Relaxed structures: Hf4ZrN5

The amount of O in Hf4ZrN5 was varied, by putting it in place of one N atom (site 3 of 3) in cells of 20 and 10 atoms. In each cell the atoms and the lattice relaxed.

Hf4ZrN5 (Immm), relaxed in PW91 (SIESTA):
{"group": "Immm", "cell": {"a": 3.226, "b": 4.566, "c": 16.169}, "sites": [["Hf", "4i", 0, 0, 0.2], ["Hf", "4i", 0, 0, 0.4007], ["N", "2d", 0, 0.5, 0], ["N", "4j", 0, 0.5, 0.1998], ["N", "4j", 0, 0.5, 0.3972], ["Zr", "2a", 0, 0, 0]]}

O substituting for N (site 3 of 3) in Hf4ZrN5 (Immm), 10% O, relaxed in r2SCAN (VASP):
{"group": "C2/m", "cell": {"a": 5.548, "b": 16.018, "c": 5.541, "beta": 109.36}, "sites": [["Hf", "8j", 0.2403, 0.398, 0.2395], ["Hf", "8j", 0.2478, 0.2, 0.2503], ["N", "2b", 0, 0.5, 0], ["N", "4g", 0, 0.1025, 0], ["N", "4g", 0, 0.2992, 0], ["N", "4h", 0, 0.1985, 0.5], ["N", "4h", 0, 0.3965, 0.5], ["O", "2c", 0, 0, 0.5], ["Zr", "4i", 0.2402, 0.5, 0.7577]]}

O substituting for N (site 3 of 3) in Hf4ZrN5 (Immm), 10% O, relaxed in PBE (VASP):
{"group": "C2/m", "cell": {"a": 5.573, "b": 16.089, "c": 5.568, "beta": 109.37}, "sites": [["Hf", "8j", 0.2412, 0.1021, 0.7407], ["Hf", "8j", 0.2478, 0.3, 0.7508], ["N", "2c", 0, 0, 0.5], ["N", "4g", 0, 0.103, 0], ["N", "4g", 0, 0.3013, 0], ["N", "4h", 0, 0.2005, 0.5], ["N", "4h", 0, 0.3979, 0.5], ["O", "2b", 0, 0.5, 0], ["Zr", "4i", 0.2402, 0, 0.2577]]}

O substituting for N (site 3 of 3) in Hf4ZrN5 (Immm), 10% O, relaxed in PW91 (SIESTA):
{"group": "C2/m", "cell": {"a": 5.598, "b": 16.159, "c": 5.593, "beta": 109.37}, "sites": [["Hf", "8j", 0.2411, 0.3979, 0.2405], ["Hf", "8j", 0.2475, 0.1999, 0.251], ["N", "2b", 0, 0.5, 0], ["N", "4g", 0, 0.1018, 0], ["N", "4g", 0, 0.2994, 0], ["N", "4h", 0, 0.1987, 0.5], ["N", "4h", 0, 0.3973, 0.5], ["O", "2c", 0, 0, 0.5], ["Zr", "4i", 0.2399, 0.5, 0.7578]]}

O substituting for N (site 3 of 3) in Hf4ZrN5 (Immm), 20% O, relaxed in r2SCAN (VASP):
10
Lattice="-3.1978 0 0 0 4.5237 0 1.5989 -2.2618 -8.0114" pbc="T T T"
Hf 0 0 -6.352
N 0 2.262 -6.355
N -1.599 0 -4.808
Hf -1.599 2.262 -4.815
Hf 0 0 -3.196
N 0 2.262 -3.203
N -1.599 0 -1.656
Hf -1.599 2.262 -1.659
Zr 0 0 0
O 0 2.262 0

O substituting for N (site 3 of 3) in Hf4ZrN5 (Immm), 20% O, relaxed in PBE (VASP):
10
Lattice="-3.2139 0 0 0 4.5463 0 1.6069 -2.2731 -8.05" pbc="T T T"
Hf 0 0 -6.379
N 0 2.273 -6.394
N -1.607 0 -4.832
Hf -1.607 2.273 -4.838
Hf 0 0 -3.212
N 0 2.273 -3.218
N -1.607 0 -1.656
Hf -1.607 2.273 -1.671
Zr 0 0 0
O 0 2.273 0

O substituting for N (site 3 of 3) in Hf4ZrN5 (Immm), 20% O, relaxed in PW91 (SIESTA):
10
Lattice="-3.2298 0 0 0 4.5666 0 1.6149 -2.2833 -8.085" pbc="T T T"
Hf 0 0 -6.406
N 0 2.283 -6.427
N -1.615 0 -4.852
Hf -1.615 2.283 -4.862
Hf 0 0 -3.223
N 0 2.283 -3.233
N -1.615 0 -1.658
Hf -1.615 2.283 -1.679
Zr 0 0 0
O 0 2.283 0
